Crystal record: WNbAlC (P-6m2)

WNbAlC was built from TiNbAlC (P-6m2; itself made from Nb2AlC by substitution) by replacing Ti by W.

Structure relaxed by PBEsol in a DFT program. Relaxed separately: the machine-learned potential SevenNet-l3i5 and r2SCAN.

Computing times, on virtual CPUs of a shared Intel Xeon (Granite Rapids) server
Method | k-points | One run
PBEsol | 13×13×3 | 45 s on 1 CPU
r2SCAN | 13×13×3 | 23 s on 1 CPU
SevenNet-l3i5 | n/a | under 1 s on 1 CPU
One run is the wall time to compute the 8-atom cell from scratch, at fixed geometry with those k-points, plus any analysis of its bands, orbitals and charges, which differs between methods.

The formation energy's elemental references include diamond-cubic C. The resistivity is only the part that phonons cause in a perfect, ordered crystal, by the Boltzmann equation with harmonic phonons and no thermal expansion. In tests, half of 39 compounds measured 1.2 to 2 times PBEsol's, in part from their defects. A third measured more, carbides often several times as much, and a few somewhat less. Spin-orbit coupling is left out, and can matter with W: in tests with Ta, W, Re, Ir and Pt, leaving it out put the resistivity 4 to 36% low. The mean over directions is the inverse of the mean conductivity, and is near a polycrystal's value.

Method | Formation energy (eV/atom) | Volume per atom (Å³) | Resistivity from phonons at 300 K (mean over directions), in μΩ cm | Bulk modulus (GPa)
PBEsol | −0.328 | 13.66 | 19.8 | 206
SevenNet-l3i5 | −0.285 | 14.20 | n/a | 171
r2SCAN | −0.327 | 13.83 | 22.3 | 207

It has no band gap in PBEsol, and the states at the Fermi level are mainly W d and Nb d.

At 0 K, PBEsol finds no imaginary vibration in a supercell of 144 atoms.

data_WNbAlC
_symmetry_space_group_name_H-M 'P-6m2'
_symmetry_Int_Tables_number 187
_cell_length_a 3.043
_cell_length_b 3.043
_cell_length_c 13.632
_cell_angle_alpha 90
_cell_angle_beta 90
_cell_angle_gamma 120
loop_
_atom_site_label
_atom_site_fract_x
_atom_site_fract_y
_atom_site_fract_z
C1 0 0 0.2574
Al1 0.3333 0.6667 0.5
Al2 0.6667 0.3333 0
W1 0.6667 0.3333 0.3429
Nb1 0.3333 0.6667 0.1644